Tetragonal PrMn2Ge2C from first principles

PrMn2Ge2C was derived from LaMn2Ge2C (P4/mmm; itself made from LaCr2Si2C by substitution) by replacing La by Pr.

Method
The geometry is from PBE (VASP, 520 eV cutoff) under symmetry constraints. Values from the machine-learned potential MACE-MPA-0 follow a separate relaxation.

Computing times, on virtual CPUs of a shared server
Method | k-points | One run
PBE (VASP) | 9×9×6 | 4.6 min on 12 CPUs
MACE-MPA-0 | n/a | under 1 s on 1 CPU
One run is the wall time to compute the 6-atom cell from scratch, at fixed geometry with those k-points, plus any analysis of its bands, orbitals and charges, which differs between methods.

A machine-learned potential finds that this structure, once disturbed, distorts and gains at least 8 meV per atom. The density of states is a broadened average over interpolated bands, and can be 20% or more from the value at the Fermi level itself. The formation energy's elemental references include diamond-cubic C and antiferromagnetic fcc Mn. PBE: Without U the 4f levels lie too near the Fermi level. The spins were started parallel, and another order may lie lower.

Structure
The crystal is tetragonal (P4/mmm). Its primitive cell in extended XYZ format, in Å:
6
Lattice="3.9415 0 0 0 3.9415 0 0 0 5.5638" pbc="T T T"
C 0 0 2.782
Mn 0 1.971 2.782
Mn 1.971 0 2.782
Ge 1.971 1.971 4.29
Ge 1.971 1.971 1.274
Pr 0 0 0

Properties
Formation energy (eV/atom): PBE gives −0.421, MACE-MPA-0 gives −0.389
Spin moment per atom (μB): PBE gives 0.65
Volume per atom (Å³): PBE gives 14.41, MACE-MPA-0 gives 14.99
Bulk modulus (GPa): MACE-MPA-0 gives 119
Density of states at E_F (states/eV per atom): PBE gives 1.60

It has no band gap in PBE, and the states at the Fermi level are mainly Pr f and Mn d.

Stability
At 0 K, MACE-MPA-0 finds it unstable, with imaginary vibration in a supercell of 48 atoms (down to 57i cm⁻¹).